Relaxed structures: BaRh2P2

One point defect at a time was put into BaRh2P2: Rh-on-P antisite; Ba vacancy. The perfect cell has 25 atoms. Its lattice was held, and the atoms relaxed.

BaRh2P2 (I4/mmm), relaxed in LDA (SIESTA):
{"group": "I4/mmm", "cell": {"a": 3.911, "c": 12.344}, "sites": [["Ba", "2a", 0, 0, 0], ["P", "4e", 0, 0, 0.3536], ["Rh", "4d", 0, 0.5, 0.25]]}

A neutral Rh-on-P antisite in BaRh2P2 (I4/mmm), 25-atom cell, relaxed in r2SCAN (our DFT code):
{"group": "I4", "cell": {"a": 8.805, "c": 12.788}, "sites": [["Ba", "2a", 0, 0, 0.7987], ["Ba", "8c", 0.1079, 0.3132, 0.2974], ["P", "2a", 0, 0, 0.4184], ["P", "8c", 0.0962, 0.2914, 0.9569], ["P", "8c", 0.101, 0.2936, 0.6402], ["Rh", "2a", 0, 0, 0.2372], ["Rh", "4b", 0, 0.5, 0.0486], ["Rh", "8c", 0.0959, 0.8023, 0.537], ["Rh", "8c", 0.1007, 0.8019, 0.0557]]}

A neutral Rh-on-P antisite in BaRh2P2 (I4/mmm), 25-atom cell, relaxed in PBEsol (our DFT code):
{"group": "I4", "cell": {"a": 8.73, "c": 12.566}, "sites": [["Ba", "2a", 0, 0, 0.7984], ["Ba", "8c", 0.1084, 0.3137, 0.2975], ["P", "2a", 0, 0, 0.4172], ["P", "8c", 0.096, 0.2914, 0.9546], ["P", "8c", 0.1008, 0.2935, 0.6428], ["Rh", "2a", 0, 0, 0.2332], ["Rh", "4b", 0, 0.5, 0.0487], ["Rh", "8c", 0.0961, 0.8024, 0.537], ["Rh", "8c", 0.1003, 0.8027, 0.0566]]}

A neutral Rh-on-P antisite in BaRh2P2 (I4/mmm), 25-atom cell, relaxed in LDA (SIESTA):
{"group": "I4", "cell": {"a": 8.746, "c": 12.344}, "sites": [["Ba", "2a", 0, 0, 0.6016], ["Ba", "8c", 0.1073, 0.6869, 0.1027], ["P", "2a", 0, 0, 0.9837], ["P", "8c", 0.096, 0.7087, 0.4471], ["P", "8c", 0.1005, 0.7062, 0.7553], ["Rh", "2a", 0, 0, 0.1702], ["Rh", "4b", 0, 0.5, 0.3515], ["Rh", "8c", 0.0964, 0.1974, 0.8629], ["Rh", "8c", 0.0998, 0.1965, 0.3424]]}

A neutral Ba vacancy in BaRh2P2 (I4/mmm), 25-atom cell, relaxed in r2SCAN (our DFT code):
{"group": "I4/m", "cell": {"a": 8.805, "c": 12.788}, "sites": [["Ba", "8h", 0.1256, 0.3098, 0.5], ["P", "4e", 0, 0, 0.3551], ["P", "16i", 0.1005, 0.3, 0.1532], ["Rh", "4d", 0, 0.5, 0.25], ["Rh", "16i", 0.0991, 0.8009, 0.2515]]}

A neutral Ba vacancy in BaRh2P2 (I4/mmm), 25-atom cell, relaxed in PBEsol (our DFT code):
{"group": "I4/m", "cell": {"a": 8.73, "c": 12.566}, "sites": [["Ba", "8h", 0.1217, 0.3093, 0.5], ["P", "4e", 0, 0, 0.3574], ["P", "16i", 0.1005, 0.3002, 0.1503], ["Rh", "4d", 0, 0.5, 0.25], ["Rh", "16i", 0.0992, 0.801, 0.2513]]}

A neutral Ba vacancy in BaRh2P2 (I4/mmm), 25-atom cell, relaxed in LDA (SIESTA):
{"group": "I4/m", "cell": {"a": 8.746, "c": 12.344}, "sites": [["Ba", "8h", 0.1197, 0.6909, 0.5], ["P", "4e", 0, 0, 0.3594], ["P", "16i", 0.1004, 0.7002, 0.1486], ["Rh", "4d", 0, 0.5, 0.25], ["Rh", "16i", 0.0992, 0.1989, 0.2516]]}
